Computed properties of Ba2MnHgS4 (P4/mmm)

The starting structure is that of HgBa2CuO4 (P4/mmm), with Cu replaced by Mn and O replaced by S.

We optimised the atoms and lattice with plane-wave PBE, keeping the symmetry. We then ran the hybrid HSE06 on the result. For comparison we relaxed it with the machine-learned potential PET-OMat-S.

Computing times, on virtual CPUs of a shared Intel Xeon (Granite Rapids) server
Method | k-points | One run
PBE | 8×8×4 | 3.1 min on 1 CPU
r2SCAN | 8×8×4 | 4.3 min on 2 CPUs
HSE06 | 4×4×2 | 8.5 min on 2 CPUs
PET-OMat-S | n/a | under 1 s on 1 CPU
One run is the wall time to compute the 8-atom cell from scratch, at fixed geometry with those k-points, plus any analysis of its bands, orbitals and charges, which differs between methods.

PBE: This metal's phonons change too much with the k-mesh or smearing to give. The formation energy's elemental references include antiferromagnetic fcc Mn and the S8 molecule. Bulk Ba2MnHgS4 was computed with parallel spins. At its relaxed geometry under PBE, the lower of two antiparallel starts ends about 75 meV per magnetic atom higher, and no other order was tried. The k-mesh alone can make changes of about 3% in the density of states, so its trend here is hardly resolved.

data_Ba2MnHgS4
_symmetry_space_group_name_H-M 'P4/mmm'
_symmetry_Int_Tables_number 123
_cell_length_a 4.725
_cell_length_b 4.725
_cell_length_c 10.79
_cell_angle_alpha 90
_cell_angle_beta 90
_cell_angle_gamma 90
loop_
_atom_site_label
_atom_site_fract_x
_atom_site_fract_y
_atom_site_fract_z
S1 0 0 0.2226
S2 0 0.5 0.5
Mn1 0 0 0.5
Ba1 0.5 0.5 0.303
Hg1 0 0 0

At 0 K, PET-OMat-S finds it unstable, with imaginary vibration at the zone centre (down to 45i cm⁻¹).

Property | Method and value
Formation energy (eV/atom) | PBE gives −1.220, PET-OMat-S gives −1.199
Spin moment per atom (μB) | PBE gives 0.53, HSE06 gives 0.61
Volume per atom (Å³) | PBE gives 30.11, PET-OMat-S gives 30.48
Bulk modulus (GPa) | PBE gives 23

It has no band gap in PBE, and the states at the Fermi level are mainly Mn d.